TiZrGe2As2 (P4mm)

TiZrGe2As2 was modelled from HfZrGe2As2 (P4mm) by replacing Hf by Ti.

The geometry is from PBEsol (our DFT code, 420 eV cutoff) under symmetry constraints. Values from the hybrid HSE06 (our DFT code), the machine-learned potential MACE-MPA-0 and r2SCAN (our DFT code) follow a separate relaxation.

Computing times, on virtual CPUs of a shared AMD EPYC server
Method | k-points | One run
PBEsol (our DFT code) | 10×10×4 | 38 s on 1 CPU
r2SCAN (our DFT code) | 10×10×4 | 33 s on 1 CPU
OFR2 (VASP) | 10×10×4 | not given
HSE06 (our DFT code) | 8×8×3 | 80 s on 2 CPUs
RPA@r2SCAN (VASP) | n/a | not given
MACE-MPA-0 | n/a | under 1 s on 1 CPU
PBEsol+DMFT (w2dynamics) | 12×12×6 | not given
One run is the wall time to compute the 6-atom cell from scratch, at fixed geometry with those k-points, plus any analysis of its bands, orbitals and charges, which differs between methods. The RPA's time for a cell covers about twenty starts of its program, on the primitive cell and several k-meshes, which count as one run. DMFT's k-points and times are for primitive cells, which can have fewer atoms, and one run covers its bands and all the iterations of its loop.

HSE06 tends to make a metal's bands too wide and its moments too large, so a GGA is often nearer to measurement. The density of states is a broadened average over interpolated bands, and can be 20% or more from the value at the Fermi level itself.

The crystal is tetragonal (P4mm). Its primitive cell in fractional coordinates:
a, b, c = 3.588, 3.588, 8.058 Å; α, β, γ = 90°, 90°, 90°
Ge 0.5 0 0.7401
Ge 0 0.5 0.7401
As 0 0 0.336
As 0.5 0.5 0.1048
Zr 0.5 0.5 0.4623
Ti 0 0 0.9986

Property | Method and value
Formation energy (eV/atom) | PBEsol gives −0.714, HSE06 gives −0.710, MACE-MPA-0 gives −0.664, r2SCAN gives −0.694
Volume per atom (Å³) | PBEsol gives 17.29, HSE06 gives 17.48, MACE-MPA-0 gives 17.56, r2SCAN gives 17.77
Bulk modulus (GPa) | PBEsol gives 123, HSE06 gives 123, MACE-MPA-0 gives 120, r2SCAN gives 119
Density of states at E_F (states/eV per atom) | PBEsol gives 0.37, HSE06 gives 0.29, r2SCAN gives 0.35
Shear modulus (GPa) | PBEsol gives 83, HSE06 gives 84, MACE-MPA-0 gives 62, r2SCAN gives 79
Debye temperature from elasticity (K) | PBEsol gives 440, HSE06 gives 443, MACE-MPA-0 gives 384, r2SCAN gives 431
Highest phonon at Γ (cm⁻¹) | PBEsol gives 269, HSE06 gives 266, MACE-MPA-0 gives 270, r2SCAN gives 257

It has no band gap in PBEsol, and the states at the Fermi level are mainly Ti d, As p and Zr d. It has none in HSE06 either. Dynamical mean-field theory (PBEsol+DMFT in w2dynamics; U = 3.7 eV and J = 0.57 eV on Ti d; a static U of 2 eV on As p) describes the paramagnet at 600 K. Such results depend on U and J, and some true Mott insulators stay metals. The paramagnet is a Fermi liquid. It has a mass enhancement of 1.0 and no large unscreened d moment.

At 0 K, PBEsol finds no imaginary vibration at the zone centre. The RPA's numerical error is about 5 meV per atom in a crystal with a clear gap and 15 in one without, or at times three times that, so it doesn't resolve smaller differences. In RPA@r2SCAN (VASP), at the PBEsol geometry and so with some strain energy, this crystal's formation energy from the elements is −0.659 eV/atom.